Relaxed structures: Mg2Co3Ni3C2

The Co and Ni atoms of Mg2Co3Ni3C2 were arranged in different patterns on the sites that they share. All patterns used one cell of 10 atoms with 6 of these sites, and the atoms and the lattice relaxed.

Mg2Co3Ni3C2 (Pmmm), relaxed in r2SCAN (VASP):
{"group": "Pmmm", "cell": {"a": 3.709, "b": 3.803, "c": 7.521}, "sites": [["C", "2t", 0.5, 0.5, 0.2491], ["Co", "1f", 0.5, 0.5, 0], ["Co", "2r", 0, 0.5, 0.2483], ["Mg", "1a", 0, 0, 0], ["Mg", "1c", 0, 0, 0.5], ["Ni", "1h", 0.5, 0.5, 0.5], ["Ni", "2s", 0.5, 0, 0.2419]]}

Mg2Co3Ni3C2 (Pmmm), relaxed in PBEsol (VASP):
{"group": "Pmmm", "cell": {"a": 3.704, "b": 3.788, "c": 7.499}, "sites": [["C", "2t", 0.5, 0.5, 0.2491], ["Co", "1f", 0.5, 0.5, 0], ["Co", "2r", 0, 0.5, 0.2479], ["Mg", "1a", 0, 0, 0], ["Mg", "1c", 0, 0, 0.5], ["Ni", "1h", 0.5, 0.5, 0.5], ["Ni", "2s", 0.5, 0, 0.2423]]}

Mg2Co3Ni3C2 (Pmmm), relaxed in LDA (CP2K):
{"group": "Pmmm", "cell": {"a": 3.68, "b": 3.752, "c": 7.434}, "sites": [["C", "2t", 0.5, 0.5, 0.2494], ["Co", "1f", 0.5, 0.5, 0], ["Co", "2r", 0, 0.5, 0.2479], ["Mg", "1a", 0, 0, 0], ["Mg", "1c", 0, 0, 0.5], ["Ni", "1h", 0.5, 0.5, 0.5], ["Ni", "2s", 0.5, 0, 0.2436]]}

Mg2Co3Ni3C2 (P-4m2), relaxed in r2SCAN (VASP):
{"group": "P-4m2", "cell": {"a": 3.751, "c": 7.541}, "sites": [["C", "2f", 0.5, 0.5, 0.2503], ["Co", "1c", 0.5, 0.5, 0.5], ["Co", "2g", 0, 0.5, 0.7426], ["Mg", "1a", 0, 0, 0], ["Mg", "1d", 0, 0, 0.5], ["Ni", "1b", 0.5, 0.5, 0], ["Ni", "2g", 0, 0.5, 0.2556]]}

Mg2Co3Ni3C2 (P4mm), relaxed in r2SCAN (VASP):
{"group": "P4mm", "cell": {"a": 3.756, "c": 7.525}, "sites": [["C", "1b", 0.5, 0.5, 0.2509], ["C", "1b", 0.5, 0.5, 0.7518], ["Co", "1b", 0.5, 0.5, 0.9965], ["Co", "2c", 0, 0.5, 0.2415], ["Mg", "1a", 0, 0, 0.0017], ["Mg", "1a", 0, 0, 0.4933], ["Ni", "1b", 0.5, 0.5, 0.5034], ["Ni", "2c", 0, 0.5, 0.7552]]}

Mg2Co3Ni3C2 (P4mm), relaxed in PBEsol (VASP):
{"group": "P4mm", "cell": {"a": 3.746, "c": 7.499}, "sites": [["C", "1b", 0.5, 0.5, 0.2505], ["C", "1b", 0.5, 0.5, 0.7515], ["Co", "1b", 0.5, 0.5, 0.9969], ["Co", "2c", 0, 0.5, 0.2421], ["Mg", "1a", 0, 0, 0.0018], ["Mg", "1a", 0, 0, 0.4936], ["Ni", "1b", 0.5, 0.5, 0.5028], ["Ni", "2c", 0, 0.5, 0.7549]]}
